EuFe6Co6B6 (R-3m)

The starting structure is that of NdFe12B6 (R-3m), with Nd replaced by Eu, and the Fe on one of its sites replaced by Co.

Method
VASP relaxed the atoms and the lattice in PBE+U, with PBE PAW potentials (B, Fe_pv, Co, Eu), a 520 eV cutoff, Gaussian smearing of 0.1 eV, U = 6 eV on Eu f and 5×5×5 k-points along the computed cell's own vectors. The spins are collinear and spin–orbit coupling is left out, so no moment has an orbital part. An atom's moment is the part within a sphere round it, so the atoms' moments needn't add up to the cell's. In a test, such moments on V to Ni lay typically 0.2 to 0.4 μB from measured ordered moments. In a test, a search of spin orders like the one below ended with antiparallel spins for three in four known antiferromagnets, and with parallel ones for seven in eight ferromagnets.

Computing times, on virtual CPUs of a shared Intel Xeon server
Method | k-points | Work | Runs | Total CPU time
PBE+U (VASP) | 5×5×5 | 1 cell of 19 atoms, relaxed | 5 | 20 h
A total includes any relaxation, mostly from another method's geometry, and further runs for band edges, spin states, other properties or references, whose cells and meshes can differ.

The PBE+U formation energy is against the pure elements, each relaxed by the same method, and has no fitted corrections. In a test on known compounds, such values lay typically 0.05 eV per atom from measured enthalpies, and over 0.18 in one case of ten. It doesn't show whether the crystal is stable against other compounds.

Structure
The crystal is trigonal (R-3m). Its 19-atom cell in fractional coordinates:
a, b, c = 6.033, 6.033, 6.033 Å; α, β, γ = 104.09°, 104.09°, 104.09°
B 0.2348 0.6727 0.2348
B 0.7652 0.7652 0.3273
B 0.3273 0.7652 0.7652
B 0.2348 0.2348 0.6727
B 0.7652 0.3273 0.7652
B 0.6727 0.2348 0.2348
Fe 0.131 0.5 0.869
Fe 0.5 0.869 0.131
Fe 0.869 0.131 0.5
Fe 0.869 0.5 0.131
Fe 0.5 0.131 0.869
Fe 0.131 0.869 0.5
Co 0.1878 0.4592 0.4592
Co 0.4592 0.1878 0.4592
Co 0.4592 0.4592 0.1878
Co 0.5408 0.5408 0.8122
Co 0.5408 0.8122 0.5408
Co 0.8122 0.5408 0.5408
Eu 0 0 0

Spin moments in μB, in the same order of atoms:
PBE+U: −0.11 −0.11 −0.11 −0.11 −0.11 −0.11 1.52 1.52 1.52 1.52 1.52 1.52 0.99 0.99 0.99 0.99 0.99 0.99 −6.67

Results
Net spin moment of the 19-atom cell: PBE+U gives 7.10 μB
Formation energy: PBE+U gives −0.230 eV/atom
Volume: PBE+U gives 10.29 Å³ per atom

In PBE+U the state given has antiparallel spins that don't cancel, and no gap or one of under 0.1 eV. Its spins started with sizes of 3 μB on Fe, 2.5 μB on Co and 7 μB on Eu. The crystal was first relaxed from a start with the spin of Eu opposed to those of the 3d metals, and two other patterns of signs were then tried at that geometry. The first state is the one given. The nearest other had parallel spins, with a net moment of 20.45 μB for this cell, and lay 15 meV per atom of Co, Eu or Fe above it. An order that wasn't tried may lie lower. The relaxation kept the symmetry of the atoms and their starting spins. Any distortions of under 0.02 Å were then averaged out.